Relaxed structures: BaGa2Si2

Films of BaGa2Si2 were cut with (100) or (110) faces. Each has the bulk's composition, and bare surfaces. Indices refer to the conventional cell of the ordered crystal (Cmcm). The in-plane lattice was held at the bulk's, and all atoms relaxed.

The (110) surface of BaGa2Si2 (Cmcm), 11.9 Å film, relaxed in r2SCAN:
30
Lattice="9.972 0 0 0 5.783 0 0 0 24.2024" pbc="T T F"
Ba 2.493 4.748 6.574
Si 6.305 3.716 7.071
Si 8.653 3.716 7.071
Ga 0.277 2.021 7.736
Ga 4.709 2.021 7.736
Ga 5.354 5.448 8.52
Ga 9.604 5.448 8.52
Si 1.276 3.657 9.353
Si 3.71 3.657 9.353
Ba 7.479 2.402 9.896
Ba 2.493 0.806 10.361
Si 6.267 5.372 10.895
Si 8.691 5.372 10.895
Ga 0.322 3.592 11.661
Ga 4.664 3.592 11.661
Ga 5.308 1.23 12.541
Ga 9.65 1.23 12.541
Si 1.281 5.233 13.307
Si 3.705 5.233 13.307
Ba 7.479 4.016 13.842
Ba 2.493 2.42 14.307
Si 6.262 1.165 14.849
Si 8.696 1.165 14.849
Ga 0.368 5.157 15.682
Ga 4.618 5.157 15.682
Ga 5.263 2.801 16.466
Ga 9.695 2.801 16.466
Si 1.319 1.106 17.131
Si 3.667 1.106 17.131
Ba 7.479 0.074 17.628

The (110) surface of BaGa2Si2 (Cmcm), 11.9 Å film, relaxed in PBEsol:
30
Lattice="9.8108 0 0 0 5.7253 0 0 0 24.2024" pbc="T T F"
Ba 2.453 4.694 6.641
Si 6.189 3.669 7.079
Si 8.527 3.669 7.079
Ga 0.34 1.985 7.732
Ga 4.565 1.985 7.732
Ga 5.28 5.41 8.524
Ga 9.437 5.41 8.524
Si 1.24 3.628 9.38
Si 3.665 3.628 9.38
Ba 7.358 2.38 9.895
Ba 2.453 0.801 10.382
Si 6.153 5.312 10.887
Si 8.563 5.312 10.887
Ga 0.33 3.543 11.68
Ga 4.576 3.543 11.68
Ga 5.235 1.231 12.523
Ga 9.481 1.231 12.523
Si 1.248 5.188 13.316
Si 3.658 5.188 13.316
Ba 7.358 3.973 13.821
Ba 2.453 2.394 14.307
Si 6.145 1.146 14.822
Si 8.571 1.146 14.822
Ga 0.374 5.089 15.679
Ga 4.531 5.089 15.679
Ga 5.246 2.789 16.471
Ga 9.471 2.789 16.471
Si 1.284 1.105 17.124
Si 3.622 1.105 17.124
Ba 7.358 0.08 17.561
